Pd4Se7S (P3m1)

Pd4Se7S was modelled from NiSe2 (Pnnm) by replacing Ni by Pd, then relaxing it anew from the octahedral (1T) structure, then replacing 12.5% of the Se by S in an ordered pattern.

Method
We optimised the atoms and lattice with plane-wave r2SCAN+D3(BJ) in our DFT code, keeping the symmetry. We then ran the hybrid HSE06+D3(BJ) (our DFT code) on the result. For comparison we relaxed it with rVV10 (our DFT code).

Computing times, on virtual CPUs of a shared AMD EPYC server
Method | k-points | One run
r2SCAN+D3(BJ) (our DFT code) | 7×5×5 | 3 min on 1 CPU
r2SCAN+D3(BJ) (VASP) | 7×5×5 | not given
rVV10 (our DFT code) | 7×5×5 | 97 s on 1 CPU
rMS-RPBEl (VASP) | 7×5×5 | not given
HSE06+D3(BJ) (our DFT code) | 7×5×5 | 3.6 min on 8 CPUs
One run is the wall time to compute the 12-atom cell from scratch, at fixed geometry with those k-points, plus any analysis of its bands, orbitals and charges, which differs between methods.

The formation energy's elemental references include the S8 molecule. HSE06+D3(BJ) tends to make a metal's bands too wide and its moments too large, so a GGA is often nearer to measurement. The density of states is a broadened average over interpolated bands, and can be 20% or more from the value at the Fermi level itself.

Structure
data_Pd4Se7S
_symmetry_space_group_name_H-M 'P3m1'
_symmetry_Int_Tables_number 156
_cell_length_a 7.448
_cell_length_b 7.448
_cell_length_c 4.853
_cell_angle_alpha 90
_cell_angle_beta 90
_cell_angle_gamma 120
loop_
_atom_site_label
_atom_site_fract_x
_atom_site_fract_y
_atom_site_fract_z
Pd1 0.3383 0.1691 0.9968
Pd2 0.3333 0.6667 0.0006
S1 0.6667 0.3333 0.7587
Se1 0.1678 0.3356 0.7284
Se2 0.0018 0.5009 0.2717
Se3 0 0 0.2502

Properties
Property | Method and value
Formation energy (eV/atom) | r2SCAN+D3(BJ) gives −0.319, rVV10 gives −0.268
Volume per atom (Å³) | r2SCAN+D3(BJ) gives 19.43, rVV10 gives 20.70
Density of states within 0.4 eV of E_F (states/eV per atom) | r2SCAN+D3(BJ) gives 0.37, HSE06+D3(BJ) gives 0.28, rVV10 gives 0.43

It has no band gap in r2SCAN+D3(BJ), and the states at the Fermi level are mainly Se p and Pd d. It has none in HSE06+D3(BJ) either.